Monoclinic Pd5Ge2Si3 from first principles

This crystal was built from Co5Ge2Si3 (C2/m; itself made from CoSi by substitution) by replacing Co by Pd.

PBEsol: plane-wave DFT, gave the structure
MACE-MPA-0: machine-learned potential, relaxed for itself
r2SCAN: meta-GGA DFT, relaxed for itself

Computing times, on virtual CPUs of a shared Intel Xeon (Granite Rapids) server
Method | k-points | One run
PBEsol | 8×8×7 | 2.6 min on 2 CPUs
r2SCAN | 8×8×7 | 2.1 min on 2 CPUs
MACE-MPA-0 | n/a | under 1 s on 1 CPU
One run is the wall time to compute the 10-atom cell from scratch, at fixed geometry with those k-points, plus any analysis of its bands, orbitals and charges, which differs between methods.

An atom moved by 1.1 Å as the cell relaxed, so its bonds may not be those that it was built with. The cell's proportions changed by 43% as it relaxed. A machine-learned potential finds that this structure, once disturbed, distorts and gains at least 33 meV per atom. The density of states is a broadened average over interpolated bands, and can be 20% or more from the value at the Fermi level itself.

data_Pd5Ge2Si3
_symmetry_space_group_name_H-M 'C2/m'
_symmetry_Int_Tables_number 12
_cell_length_a 12.847
_cell_length_b 3.881
_cell_length_c 6.727
_cell_angle_alpha 90
_cell_angle_beta 113.12
_cell_angle_gamma 90
loop_
_atom_site_label
_atom_site_fract_x
_atom_site_fract_y
_atom_site_fract_z
Si1 0.1317 0 0.087
Si2 0 0.5 0.5
Pd1 0.3253 0 0.1463
Pd2 0.0118 0 0.3014
Pd3 0 0.5 0
Ge1 0.2123 0 0.6151

Property | PBEsol | MACE-MPA-0 | r2SCAN
Formation energy (eV/atom) | −0.421 | −0.360 | −0.300
Volume per atom (Å³) | 15.42 | 16.07 | 15.81
Bulk modulus (GPa) | n/a | 78 | n/a
Density of states at E_F (states/eV per atom) | 0.34 | n/a | 0.33
Highest phonon at Γ (cm⁻¹) | 382 | 352 | n/a

It has no band gap in PBEsol, and the states at the Fermi level are mainly Si p, Pd d and Ge p.

At 0 K, PBEsol finds no imaginary vibration at the zone centre, though MACE-MPA-0 finds a vibration that is very soft or unstable.